Relaxed structures: LaCe2In2

A uniaxial stress strained LaCe2In2 along [100]. Positive strain is tensile. Indices refer to the conventional cell of the ordered crystal (Imm2). The atoms and the rest of the lattice relaxed, so that the only stress is the imposed one.

LaCe2In2 (Imm2), -1.6% uniaxial strain along [100], spin-polarized, relaxed in PBEsol (VASP):
{"group": "Imm2", "cell": {"a": 4.594, "b": 7.372, "c": 8.423}, "sites": [["Ce", "2a", 0, 0, 0.0718], ["Ce", "2b", 0, 0.5, 0.7656], ["In", "4d", 0, 0.199, 0.4792], ["La", "2b", 0, 0.5, 0.2041]]}

LaCe2In2 (Imm2), -0.8% uniaxial strain along [100], spin-polarized, relaxed in PBEsol (VASP):
{"group": "Imm2", "cell": {"a": 4.631, "b": 7.372, "c": 8.363}, "sites": [["Ce", "2a", 0, 0, 0.0717], ["Ce", "2b", 0, 0.5, 0.7657], ["In", "4d", 0, 0.1987, 0.4794], ["La", "2b", 0, 0.5, 0.2038]]}

LaCe2In2 (Imm2), +0.8% uniaxial strain along [100], spin-polarized, relaxed in PBEsol (VASP):
{"group": "Imm2", "cell": {"a": 4.706, "b": 7.373, "c": 8.247}, "sites": [["Ce", "2a", 0, 0, 0.0716], ["Ce", "2b", 0, 0.5, 0.7661], ["In", "4d", 0, 0.1981, 0.4797], ["La", "2b", 0, 0.5, 0.203]]}

LaCe2In2 (Imm2), +1.6% uniaxial strain along [100], spin-polarized, relaxed in PBEsol (VASP):
{"group": "Imm2", "cell": {"a": 4.743, "b": 7.377, "c": 8.186}, "sites": [["Ce", "2a", 0, 0, 0.0713], ["Ce", "2b", 0, 0.5, 0.7663], ["In", "4d", 0, 0.1977, 0.4799], ["La", "2b", 0, 0.5, 0.2027]]}

LaCe2In2 (Imm2), +1.6% uniaxial strain along [100], other dimensions held, spin-polarized, relaxed in PBEsol (VASP):
{"group": "Imm2", "cell": {"a": 4.743, "b": 7.374, "c": 8.303}, "sites": [["Ce", "2a", 0, 0, 0.0733], ["Ce", "2b", 0, 0.5, 0.7662], ["In", "4d", 0, 0.1985, 0.4792], ["La", "2b", 0, 0.5, 0.202]]}
